Magnetic moments of Gd3Ge2Si3 (P-62c)

The starting structure is that of Tb3Ge5 (P-62c), with Tb replaced by Gd, and the Ge on one of its sites replaced by Si.

Method
VASP relaxed the atoms and the lattice in PBE+U, with PBE PAW potentials (Si, Ge_d, Gd), a 520 eV cutoff, Gaussian smearing of 0.1 eV, U = 6 eV on Gd f and 5×5×3 k-points along the computed cell's own vectors. The spins are collinear and spin–orbit coupling is left out, so no moment has an orbital part. An atom's moment is the part within a sphere round it, so the atoms' moments needn't add up to the cell's. In a test, a search of spin orders like the one below ended with antiparallel spins for three in four known antiferromagnets, and with parallel ones for seven in eight ferromagnets.

Computing times, on virtual CPUs of a shared Intel Xeon server
Method | k-points | Work | Runs | Total CPU time
PBE+U (VASP) | 5×5×3 | 1 cell of 16 atoms, relaxed | 6 | 6.7 h
A total includes any relaxation, mostly from another method's geometry, and further runs for band edges, spin states, other properties or references, whose cells and meshes can differ.

The PBE+U formation energy is against the pure elements, each relaxed by the same method, and has no fitted corrections. In a test on known compounds, such values lay typically 0.05 eV per atom from measured enthalpies, and over 0.18 in one case of ten. It doesn't show whether the crystal is stable against other compounds.

Structure
The crystal is hexagonal (P-62c). Its 16-atom cell in POSCAR format:
Gd3Ge2Si3
1.0
6.7461 0 0
-3.373 5.8423 0
0 0 8.5663
Si Ge Gd
6 4 6
Direct
0.6685 0.075 0.75
0.4066 0.3315 0.75
0.925 0.5934 0.75
0.3315 0.4066 0.25
0.075 0.6685 0.25
0.5934 0.925 0.25
0 0 0.75
0.3333 0.6667 0.75
0 0 0.25
0.6667 0.3333 0.25
0.3315 0 0.5
0.6685 0.6685 0.5
0 0.3315 0.5
0 0.3315 0
0.6685 0.6685 0
0.3315 0 0

Spin moments in μB, in the same order of atoms:
PBE+U: 0.00 0.00 0.00 0.00 0.00 0.00 0.00 0.00 0.00 0.00 6.93 6.93 6.93 −6.93 −6.93 −6.93

Results
Net spin moment of the 16-atom cell: PBE+U gives 0.00 μB
Formation energy: PBE+U gives −0.634 eV/atom
Volume: PBE+U gives 21.10 Å³ per atom

In PBE+U the state given has antiparallel spins that cancel, and no gap or one of under 0.1 eV. Its spins started with sizes of 7 μB on Gd. The crystal was first relaxed from a start with parallel spins, and two other patterns of signs were then tried at that geometry. The lower lay 14 meV per atom of Gd below the first state, so it was relaxed in its turn and is the one given. The first had parallel spins, with a net moment of 42.40 μB for this cell. An order that wasn't tried may lie lower. The relaxation kept the symmetry of the atoms and their starting spins. Any distortions of under 0.02 Å were then averaged out.